Relaxed structures: W2S3Te

In W2S3Te, a fraction x of the S atoms was replaced by Se. Every composition used one cell of 12 atoms with 6 of these sites, and the atoms and the lattice relaxed.

W2S3Te (Imm2), relaxed in r2SCAN+rVV10:
{"group": "Imm2", "cell": {"a": 3.254, "b": 26.717, "c": 5.596}, "sites": [["S", "4d", 0, 0.0575, 0.3312], ["S", "4d", 0, 0.1942, 0.6684], ["S", "4d", 0, 0.4423, 0.3298], ["Te", "4d", 0, 0.3234, 0.6701], ["W", "2a", 0, 0, 0.6646], ["W", "2b", 0, 0.5, 0.6639], ["W", "4d", 0, 0.2501, 0.3361]]}

W2S3Te (Imm2), relaxed in rVV10:
{"group": "Imm2", "cell": {"a": 3.302, "b": 26.696, "c": 5.673}, "sites": [["S", "4d", 0, 0.0583, 0.332], ["S", "4d", 0, 0.1934, 0.6677], ["S", "4d", 0, 0.4414, 0.3303], ["Te", "4d", 0, 0.3248, 0.6696], ["W", "2a", 0, 0, 0.6654], ["W", "2b", 0, 0.5, 0.6645], ["W", "4d", 0, 0.2502, 0.3354]]}

W2SeS2Te (Cm), relaxed in r2SCAN+rVV10:
{"group": "Cm", "cell": {"a": 27.181, "b": 3.287, "c": 5.665, "beta": 100.75}, "sites": [["S", "2a", 0.0553, 0.5, 0.8707], ["S", "2a", 0.1937, 0.5, 0.3782], ["S", "2a", 0.4409, 0, 0.7683], ["S", "2a", 0.4421, 0.5, 0.2688], ["Se", "2a", 0.0619, 0, 0.3758], ["Se", "2a", 0.3109, 0, 0.9824], ["Te", "2a", 0.1772, 0, 0.8645], ["Te", "2a", 0.3223, 0.5, 0.4947], ["W", "2a", 0.2492, 0, 0.5919], ["W", "2a", 0.2494, 0.5, 0.0984], ["W", "2a", 0.4984, 0.5, 0.6558], ["W", "2a", 0.4985, 0, 0.1504]]}

W2SeS2Te (Cm), relaxed in rVV10:
{"group": "Cm", "cell": {"a": 27.192, "b": 3.337, "c": 5.746, "beta": 100.77}, "sites": [["S", "2a", 0.056, 0.5, 0.8706], ["S", "2a", 0.1928, 0.5, 0.3781], ["S", "2a", 0.4401, 0, 0.7681], ["S", "2a", 0.4414, 0.5, 0.2686], ["Se", "2a", 0.0632, 0, 0.376], ["Se", "2a", 0.3119, 0, 0.9828], ["Te", "2a", 0.1758, 0, 0.8642], ["Te", "2a", 0.3235, 0.5, 0.4953], ["W", "2a", 0.249, 0, 0.5918], ["W", "2a", 0.2493, 0.5, 0.0985], ["W", "2a", 0.4984, 0.5, 0.6558], ["W", "2a", 0.4985, 0, 0.1502]]}

W2Se2STe (Cm), relaxed in r2SCAN+rVV10:
{"group": "Cm", "cell": {"a": 27.391, "b": 3.32, "c": 5.732, "beta": 100.51}, "sites": [["S", "2a", 0.0556, 0.5, 0.8811], ["S", "2a", 0.4452, 0.5, 0.284], ["Se", "2a", 0.0633, 0, 0.3862], ["Se", "2a", 0.1888, 0.5, 0.3638], ["Se", "2a", 0.3105, 0, 0.9702], ["Se", "2a", 0.4379, 0, 0.7784], ["Te", "2a", 0.1784, 0, 0.8566], ["Te", "2a", 0.3203, 0.5, 0.4793], ["W", "2a", 0.0004, 0, 0.6654], ["W", "2a", 0.0006, 0.5, 0.1664], ["W", "2a", 0.2494, 0, 0.5848], ["W", "2a", 0.2496, 0.5, 0.0837]]}

W2Se2STe (Cm), relaxed in rVV10:
{"group": "Cm", "cell": {"a": 27.415, "b": 3.372, "c": 5.818, "beta": 100.39}, "sites": [["S", "2a", 0.0561, 0.5, 0.8809], ["S", "2a", 0.4446, 0.5, 0.2852], ["Se", "2a", 0.0644, 0, 0.3862], ["Se", "2a", 0.1878, 0.5, 0.3637], ["Se", "2a", 0.3116, 0, 0.9695], ["Se", "2a", 0.4368, 0, 0.7794], ["Te", "2a", 0.1772, 0, 0.8568], ["Te", "2a", 0.3215, 0.5, 0.4781], ["W", "2a", 0.0004, 0, 0.6659], ["W", "2a", 0.0006, 0.5, 0.167], ["W", "2a", 0.2494, 0, 0.5845], ["W", "2a", 0.2496, 0.5, 0.0829]]}

W4Se5STe2 (Cm), relaxed in rVV10:
{"group": "Cm", "cell": {"a": 27.649, "b": 3.391, "c": 5.858, "beta": 101.3}, "sites": [["S", "2a", 0.4426, 0.5, 0.2858], ["Se", "2a", 0.0599, 0.5, 0.8964], ["Se", "2a", 0.0619, 0, 0.3954], ["Se", "2a", 0.189, 0.5, 0.3532], ["Se", "2a", 0.3117, 0, 0.967], ["Se", "2a", 0.4365, 0, 0.7821], ["Te", "2a", 0.179, 0, 0.8453], ["Te", "2a", 0.3217, 0.5, 0.4767], ["W", "2a", 0.2502, 0, 0.5774], ["W", "2a", 0.2504, 0.5, 0.0773], ["W", "2a", 0.4985, 0.5, 0.667], ["W", "2a", 0.4986, 0, 0.1765]]}

W2Se3Te (Imm2), relaxed in r2SCAN+rVV10:
{"group": "Imm2", "cell": {"a": 3.356, "b": 27.162, "c": 5.8}, "sites": [["Se", "4d", 0, 0.0605, 0.6668], ["Se", "4d", 0, 0.1902, 0.3333], ["Se", "4d", 0, 0.4392, 0.6681], ["Te", "4d", 0, 0.3197, 0.3319], ["W", "2a", 0, 0, 0.3335], ["W", "2b", 0, 0.5, 0.3345], ["W", "4d", 0, 0.2501, 0.6658]]}

W2Se3Te (Imm2), relaxed in rVV10:
{"group": "Imm2", "cell": {"a": 3.41, "b": 27.214, "c": 5.892}, "sites": [["Se", "4d", 0, 0.0615, 0.6664], ["Se", "4d", 0, 0.1891, 0.3337], ["Se", "4d", 0, 0.4382, 0.668], ["Te", "4d", 0, 0.3208, 0.3321], ["W", "2a", 0, 0, 0.333], ["W", "2b", 0, 0.5, 0.3344], ["W", "4d", 0, 0.2501, 0.6661]]}
